Crystal record: B13Si2 (R-3m)

B13Si2 was derived from B13C2 (R-3m) by replacing C by Si.

How was it computed?
The DFT code relaxed the cell in PBE, with the DFT code's soft PAW datasets, plane waves to 420 eV, Gaussian smearing of 0.1 eV. A copy was also relaxed with the machine-learned potential PET-OMAD-S.

Computing times, on virtual CPUs of a shared Intel Xeon (Granite Rapids) server
Method | k-points | One run
PBE | 7×7×7 | 34 s on 1 CPU
PET-OMAD-S | n/a | under 1 s on 1 CPU
One run is the wall time to compute the 15-atom cell from scratch, at fixed geometry with those k-points, plus any analysis of its bands, orbitals and charges, which differs between methods.

A machine-learned potential finds that this structure, once disturbed, distorts and gains at least 151 meV per atom. The density of states is a broadened average over interpolated bands, and can be 20% or more from the value at the Fermi level itself.

Where are the atoms?
The crystal is trigonal (R-3m). Its primitive cell in fractional coordinates:
a, b, c = 5.405, 5.405, 5.405 Å; α, β, γ = 70.39°, 70.39°, 70.39°
B 0.5 0.5 0.5
B 0.8233 0.2713 0.8233
B 0.8233 0.8233 0.2713
B 0.2713 0.8233 0.8233
B 0.7287 0.1767 0.1767
B 0.1767 0.7287 0.1767
B 0.1767 0.1767 0.7287
B 0.0148 0.3255 0.0148
B 0.0148 0.0148 0.3255
B 0.3255 0.0148 0.0148
B 0.6745 0.9852 0.9852
B 0.9852 0.6745 0.9852
B 0.9852 0.9852 0.6745
Si 0.6564 0.6564 0.6564
Si 0.3436 0.3436 0.3436

What is known of its stability?
At 0 K, PBE finds it unstable, with imaginary vibration at the zone centre (down to 234i cm⁻¹). In PBE it is unstable against its elements.

What does the calculation predict?
Formation energy (eV/atom): PBE gives 0.256, PET-OMAD-S gives 0.257
Volume per atom (Å³): PBE gives 9.04, PET-OMAD-S gives 9.00
Bulk modulus (GPa): PBE gives 152, PET-OMAD-S gives 141
Density of states within 0.4 eV of E_F (states/eV per atom): PBE gives 0.13
Shear modulus (GPa): PBE gives 114, PET-OMAD-S gives 91

It has no band gap in PBE, and the states at the Fermi level are mainly B p and Si p.